Relaxed structures: PdAl2

In PdAl2, a fraction x of the Al atoms was replaced by In. Every composition used one cell of 12 atoms with 8 of these sites, and the atoms and the lattice relaxed.

PdAl2 (Fm-3m), relaxed in TM (VASP):
{"group": "Fm-3m", "cell": {"a": 5.882}, "sites": [["Al", "8c", 0.25, 0.25, 0.25], ["Pd", "4a", 0, 0, 0]]}

Pd4Al7In (P-43m), relaxed in PBEsol (VASP):
{"group": "P-43m", "cell": {"a": 5.954}, "sites": [["Al", "1b", 0.5, 0.5, 0.5], ["Al", "3c", 0, 0.5, 0.5], ["Al", "3d", 0, 0, 0.5], ["In", "1a", 0, 0, 0], ["Pd", "4e", 0.2582, 0.2582, 0.7418]]}

Pd4Al7In (P-43m), relaxed in LDA (GPAW):
{"group": "P-43m", "cell": {"a": 5.904}, "sites": [["Al", "1b", 0.5, 0.5, 0.5], ["Al", "3c", 0, 0.5, 0.5], ["Al", "3d", 0, 0, 0.5], ["In", "1a", 0, 0, 0], ["Pd", "4e", 0.2579, 0.2579, 0.7421]]}

Pd4Al7In (P-43m), relaxed in TM (VASP):
{"group": "P-43m", "cell": {"a": 5.948}, "sites": [["Al", "1b", 0.5, 0.5, 0.5], ["Al", "3c", 0, 0.5, 0.5], ["Al", "3d", 0, 0, 0.5], ["In", "1a", 0, 0, 0], ["Pd", "4e", 0.2583, 0.2583, 0.7417]]}

Pd4Al3In5 (P-43m), relaxed in PBEsol (VASP):
{"group": "P-43m", "cell": {"a": 6.199}, "sites": [["Al", "3d", 0, 0, 0.5], ["In", "1a", 0, 0, 0], ["In", "1b", 0.5, 0.5, 0.5], ["In", "3c", 0, 0.5, 0.5], ["Pd", "4e", 0.2437, 0.2437, 0.7563]]}

Pd4Al3In5 (P-43m), relaxed in LDA (GPAW):
{"group": "P-43m", "cell": {"a": 6.133}, "sites": [["Al", "3d", 0, 0, 0.5], ["In", "1a", 0, 0, 0], ["In", "1b", 0.5, 0.5, 0.5], ["In", "3c", 0, 0.5, 0.5], ["Pd", "4e", 0.2439, 0.2439, 0.7561]]}

Pd4Al3In5 (P-43m), relaxed in TM (VASP):
{"group": "P-43m", "cell": {"a": 6.199}, "sites": [["Al", "3d", 0, 0, 0.5], ["In", "1a", 0, 0, 0], ["In", "1b", 0.5, 0.5, 0.5], ["In", "3c", 0, 0.5, 0.5], ["Pd", "4e", 0.2438, 0.2438, 0.7562]]}

Pd2AlIn3 (Pn-3m), relaxed in PBEsol (VASP):
{"group": "Pn-3m", "origin": 2, "cell": {"a": 6.258}, "sites": [["Al", "2a", 0.25, 0.25, 0.25], ["In", "6d", 0.25, 0.25, 0.75], ["Pd", "4b", 0, 0, 0]]}

Pd2AlIn3 (Pn-3m), relaxed in LDA (GPAW):
{"group": "Pn-3m", "origin": 2, "cell": {"a": 6.188}, "sites": [["Al", "2a", 0.25, 0.25, 0.25], ["In", "6d", 0.25, 0.25, 0.75], ["Pd", "4b", 0, 0, 0]]}

PdIn2 (Fm-3m), relaxed in LDA (GPAW):
{"group": "Fm-3m", "cell": {"a": 6.282}, "sites": [["In", "8c", 0.25, 0.25, 0.25], ["Pd", "4a", 0, 0, 0]]}

PdIn2 (Fm-3m), relaxed in TM (VASP):
{"group": "Fm-3m", "cell": {"a": 6.36}, "sites": [["In", "8c", 0.25, 0.25, 0.25], ["Pd", "4a", 0, 0, 0]]}
